Crystal record: Cu4ZrPd3 (Im-3m)

This crystal was derived from CuZr (Pm-3m) by replacing 75% of the Zr by Pd in an ordered pattern.

We optimised the atoms and lattice with plane-wave PBEsol in VASP, keeping the symmetry. For comparison we relaxed it with the machine-learned potential PET-OMat-S.

Computing times, on virtual CPUs of a shared server
Method | k-points | One run
PBEsol (VASP) | 9×9×9 | 2.3 min on 1 CPU
r2SCAN (VASP) | 9×9×9 | 4.8 min on 2 CPUs
PET-OMat-S | n/a | under 1 s on 1 CPU
One run is the wall time to compute the 8-atom cell from scratch, at fixed geometry with those k-points, plus any analysis of its bands, orbitals and charges, which differs between methods.

A machine-learned potential finds that this structure, once disturbed, distorts and gains at least 51 meV per atom. The density of states is a broadened average over interpolated bands, and can be 20% or more from the value at the Fermi level itself.

The crystal is cubic (Im-3m). Its primitive cell in POSCAR format:
Cu4ZrPd3
1.0
4.2716 3.0205 0
0 -3.0205 -4.2716
0 3.0205 -4.2716
Cu Pd Zr
4 3 1
Direct
0 0 0
0 0.5 0.5
0.5 0 0.5
0.5 0.5 0
0.5 0 0
0.5 0.5 0.5
0 0 0.5
0 0.5 0

Method | Formation energy (eV/atom) | Volume per atom (Å³) | Density of states within 0.4 eV of E_F (states/eV per atom)
PBEsol | −0.157 | 13.78 | 0.44
PET-OMat-S | −0.149 | 14.35 | n/a

It has no band gap in PBEsol.

At 0 K, PET-OMat-S finds it unstable, with imaginary vibration at the zone centre (down to 76i cm⁻¹).